Relaxed structures: Ge2PbC3

In Ge2PbC3, one Pb atom in 4 was replaced by Al or P. All runs used one cell of 24 atoms, in which the atoms and the lattice relaxed.

Ge2PbC3 (P3m1), relaxed in PBEsol (GPAW):
{"group": "P3m1", "cell": {"a": 2.977, "c": 11.108}, "sites": [["C", "1a", 0, 0, 0.0315], ["C", "1b", "1/3", "2/3", 0.7808], ["C", "1c", "2/3", "1/3", 0.7425], ["Ge", "1a", 0, 0, 0.2094], ["Ge", "1b", "1/3", "2/3", 0.9619], ["Pb", "1c", "2/3", "1/3", 0.5238]]}

Al substituting for Pb in Ge2PbC3 (P3m1), 1 in 4, relaxed in PBEsol (GPAW):
{"group": "P3m1", "cell": {"a": 5.882, "c": 11.1}, "sites": [["Al", "1a", 0, 0, 0.5589], ["C", "1a", 0, 0, 0.7405], ["C", "1b", "1/3", "2/3", 0.7778], ["C", "1c", "2/3", "1/3", 0.0328], ["C", "3d", 0.1667, 0.3333, 0.0321], ["C", "3d", 0.336, 0.168, 0.7791], ["C", "3d", 0.5001, 0.0002, 0.7404], ["Ge", "1b", "1/3", "2/3", 0.96], ["Ge", "1c", "2/3", "1/3", 0.2107], ["Ge", "3d", 0.1662, 0.3323, 0.2101], ["Ge", "3d", 0.3338, 0.1669, 0.9604], ["Pb", "3d", 0.0003, 0.5001, 0.5177]]}

P substituting for Pb in Ge2PbC3 (P3m1), 1 in 4, relaxed in PBEsol (GPAW) (doubtful):
{"group": "P3", "cell": {"a": 5.88, "c": 10.934}, "sites": [["C", "1a", 0, 0, 0.7355], ["C", "1b", "1/3", "2/3", 0.7778], ["C", "1c", "2/3", "1/3", 0.0334], ["C", "3d", 0.1655, 0.3331, 0.0363], ["C", "3d", 0.3375, 0.1698, 0.778], ["C", "3d", 0.4976, 0.0006, 0.7387], ["Ge", "1b", "1/3", "2/3", 0.9628], ["Ge", "1c", "2/3", "1/3", 0.2142], ["Ge", "3d", 0.1643, 0.834, 0.2175], ["Ge", "3d", 0.3323, 0.1672, 0.9619], ["P", "1a", 0, 0, 0.5643], ["Pb", "3d", 0.4487, 0.0001, 0.5152]]}
